Tetragonal CdPd5Zn2 from first principles

This crystal was built from MgAg5Zn2 (I4/mmm) by replacing Mg by Cd, then replacing Ag by Pd, then rearranging the Cd and Zn atoms into a pattern of space group P4/mmm.

Method
Structure relaxed by r2SCAN in the program VASP. Relaxed separately: PBEsol (VASP) and the machine-learned potential MACE-MPA-0.

Computing times, on virtual CPUs of a shared AMD EPYC server
Method | k-points | One run
r2SCAN (VASP) | 6×6×6 | not given
PBEsol (VASP) | 6×6×6 | not given
MACE-MPA-0 | n/a | under 1 s on 1 CPU
PBEsol+DMFT (w2dynamics) | 6×6×6 | 19 min on 16 CPUs
One run is the wall time to compute the 16-atom cell from scratch, at fixed geometry with those k-points, plus any analysis of its bands, orbitals and charges, which differs between methods. DMFT's k-points and times are for primitive cells, which can have fewer atoms, and one run covers its bands and all the iterations of its loop.

The density of states is a broadened average over interpolated bands, and can be 20% or more from the value at the Fermi level itself.

Structure
The crystal is tetragonal (P4/mmm). Its primitive cell in extended XYZ format, in Å:
16
Lattice="0 0 -5.9291 0 6.8613 0 5.9291 0 0" pbc="T T T"
Cd 0 0 0
Cd 2.965 0 -2.965
Zn 2.965 3.431 -2.965
Zn 0 3.431 0
Zn 2.965 0 0
Zn 0 3.431 -2.965
Pd 0 0 -2.965
Pd 2.965 3.431 0
Pd 1.47 1.819 -4.435
Pd 4.459 5.043 -1.494
Pd 4.459 1.819 -4.435
Pd 1.47 5.043 -1.494
Pd 1.47 1.819 -1.494
Pd 4.459 5.043 -4.435
Pd 1.47 5.043 -4.435
Pd 4.459 1.819 -1.494

Properties
Formation energy (eV/atom): r2SCAN gives −0.429, PBEsol gives −0.403, MACE-MPA-0 gives −0.409
Volume per atom (Å³): r2SCAN gives 15.08, PBEsol gives 14.71, MACE-MPA-0 gives 15.62
Bulk modulus (GPa): MACE-MPA-0 gives 129
Density of states within 0.4 eV of E_F (states/eV per atom): r2SCAN gives 0.37, PBEsol gives 0.41

It has no band gap in r2SCAN, and the states at the Fermi level are mainly Pd d. Dynamical mean-field theory (PBEsol+DMFT in w2dynamics; U = 5.1 eV and J = 0.7 eV on Pd d) describes the paramagnet at 600 K. Such results depend on U and J. The paramagnet is a Fermi liquid. It has a mass enhancement of 1.0 and no large unscreened d moment.

Stability
At 0 K, MACE-MPA-0 finds no imaginary vibration in a supercell of 64 atoms. In r2SCAN another ordering, of space group P42/mmc, lies 3 meV/atom lower.